Orthorhombic CsMn2F7 from first principles

The starting structure is that of KTi2F7 (Cmmm), with Ti replaced by Mn, and K replaced by Cs.

Method
VASP relaxed the atoms and the lattice in PBE+U, with PBE PAW potentials (F, Mn_pv, Cs_sv), a 520 eV cutoff, Gaussian smearing of 0.05 eV, U = 3.9 eV on Mn d and 6×4×2 k-points along the computed cell's own vectors. r2SCAN was run once at that geometry, with no U, from the same starting spins. The spins are collinear and spin–orbit coupling is left out, so no moment has an orbital part. An atom's moment is the part within a sphere round it, so the atoms' moments needn't add up to the cell's. In a test, such moments on V to Ni lay typically 0.2 to 0.4 μB from measured ordered moments. In a test, a search of spin orders like the one below ended with antiparallel spins for three in four known antiferromagnets, and with parallel ones for seven in eight ferromagnets.

Computing times, on virtual CPUs of a shared server
Method | k-points | Work | Runs | Total CPU time
PBE+U (VASP) | 6×4×2 | 1 cell of 20 atoms, relaxed | 10 | 4.7 h
r2SCAN (VASP) | 6×4×2 | 1 cell of 20 atoms, fixed geometry | 1 | 83 min
A total includes any relaxation, mostly from another method's geometry, and further runs for band edges, spin states, other properties or references, whose cells and meshes can differ.

A machine-learned potential finds that the relaxed structure, once disturbed, distorts and gains about 68 meV per atom or more. The atoms moved far, or the cell changed much in shape, as it relaxed. So its bonds may not be those of the starting structure. The PBE+U formation energy is against the pure elements, each relaxed by the same method but with no U on Mn. It includes the fitted corrections of Wang et al. (2021) that the Materials Project uses: −0.462 eV for each F and −1.668 eV for each Mn. In a test on known compounds, such values lay typically 0.05 eV per atom from measured enthalpies, and over 0.18 in one case of ten. It doesn't show whether the crystal is stable against other compounds.

Structure
The crystal is orthorhombic (Cmmm). Its 20-atom cell in POSCAR format:
CsMn2F7
1.0
0 0 -3.8904
-6.427 0 0
0 12.9676 0
F Mn Cs
14 4 2
Direct
0.5 0.2142 0.8486
0 0.5 0.8219
0.5 0.2142 0.1514
0.5 0.5 0
0.5 0.7858 0.8486
0 0.5 0.1781
0.5 0.7858 0.1514
0.5 0.7142 0.3486
0 0 0.3219
0.5 0.7142 0.6514
0.5 0 0.5
0.5 0.2858 0.3486
0 0 0.6781
0.5 0.2858 0.6514
0.5 0.5 0.8425
0.5 0.5 0.1575
0.5 0 0.3425
0.5 0 0.6575
0 0 0
0 0.5 0.5

Spin moments in μB, in the same order of atoms:
PBE+U: −0.01 0.01 0.01 0.00 −0.01 −0.01 0.01 0.01 −0.01 −0.01 0.00 0.01 0.01 −0.01 3.84 −3.84 −3.84 3.84 0.00 0.00
r2SCAN: 0.01 0.03 −0.01 0.00 0.01 −0.03 −0.01 −0.01 −0.03 0.01 0.00 −0.01 0.03 0.01 3.75 −3.75 −3.75 3.75 0.00 0.00

Results
Property | Method and value
Net spin moment of the 20-atom cell | PBE+U gives 0.00 μB, r2SCAN gives 0.00 μB
Formation energy | PBE+U gives −2.826 eV/atom
Volume | PBE+U gives 16.21 Å³ per atom

In PBE+U the state given has antiparallel spins that cancel, and a gap at the computed k-points. Its spins started with sizes of 5 μB on Mn. The cell was doubled to hold this order. The crystal was first relaxed from a start with parallel spins, and two other patterns of signs were then tried at that geometry. The lower lay 8 meV per atom of Mn below the first state, so it was relaxed in its turn and is the one given. The first had parallel spins, with a net moment of 16.00 μB for this cell. So small a difference leaves the true order open. The relaxation kept the symmetry of the atoms and their starting spins. Any distortions of under 0.02 Å were then averaged out.